Relaxed structures: LaCoSnN

In LaCoSnN, a fraction x of the Co atoms was replaced by Fe. Every composition used one cell of 16 atoms with 4 of these sites, and the atoms and the lattice relaxed.

LaCoSnN (P4/nmm), spin-polarized, relaxed in PBEsol (VASP):
{"group": "P4/nmm", "origin": 2, "cell": {"a": 3.856, "c": 9.485}, "sites": [["Co", "2a", 0.25, 0.75, 0], ["La", "2c", 0.25, 0.25, 0.3653], ["N", "2c", 0.25, 0.25, 0.611], ["Sn", "2c", 0.25, 0.25, 0.8404]]}

La2FeCoSn2N2 (P-4m2), spin-polarized, relaxed in PBEsol (VASP):
{"group": "P-4m2", "cell": {"a": 3.817, "c": 9.738}, "sites": [["Co", "1b", 0.5, 0.5, 0], ["Fe", "1a", 0, 0, 0], ["La", "2g", 0, 0.5, 0.3689], ["N", "2g", 0, 0.5, 0.6097], ["Sn", "2g", 0, 0.5, 0.8328]]}

LaFeSnN (P4/nmm), spin-polarized, relaxed in PBEsol (VASP):
{"group": "P4/nmm", "origin": 2, "cell": {"a": 3.802, "c": 9.868}, "sites": [["Fe", "2a", 0.25, 0.75, 0], ["La", "2c", 0.25, 0.25, 0.6297], ["N", "2c", 0.25, 0.25, 0.3908], ["Sn", "2c", 0.25, 0.25, 0.1715]]}
